HfVNiSi2 (I-4m2)

This crystal was derived from HfCoNiSi2 (I-4m2; itself made from Co2HfSi2 by substitution) by replacing Co by V.

VASP relaxed the cell in PBE, with PBE PAW potentials (Si, V_sv, Ni, Hf_pv), a 500 eV cutoff, Gaussian smearing of 0.1 eV. That geometry also served for SCAN (VASP) and LDA (GPAW). A copy was also relaxed with the machine-learned potential SevenNet-0.

Computing times, on virtual CPUs of a shared server
Method | k-points | One run
PBE (VASP) | 10×10×10 | not given
LDA (GPAW) | 10×10×10 | 7.8 min on 4 CPUs
SCAN (VASP) | 10×10×10 | not given
SevenNet-0 | n/a | under 1 s on 1 CPU
One run is the wall time to compute the 5-atom cell from scratch, at fixed geometry with those k-points, plus any analysis of its bands, orbitals and charges, which differs between methods.

The density of states is a broadened average over interpolated bands, and can be 20% or more from the value at the Fermi level itself. The spins were started parallel, and another order may lie lower.

The crystal is tetragonal (I-4m2). Its primitive cell in extended XYZ format, in Å:
5
Lattice="0 -3.7793 0 -3.7793 0 0 1.8897 -1.8897 -5.1469" pbc="T T T"
Si -1.89 -1.89 -1.156
Si 0 -3.779 -3.991
V -1.89 -3.779 -2.573
Ni 0 -1.89 -2.573
Hf 0 0 0

At 0 K, SevenNet-0 finds it unstable against strain.

Formation energy (eV/atom): PBE gives −0.497, SevenNet-0 gives −0.621
Spin moment per atom (μB): PBE gives 0.07, SCAN gives 0.53, LDA gives 0.00
Volume per atom (Å³): PBE gives 14.70, SevenNet-0 gives 14.58
Density of states at E_F (states/eV per atom): PBE gives 0.93, SCAN gives 0.62, LDA gives 0.99

It has no band gap in PBE.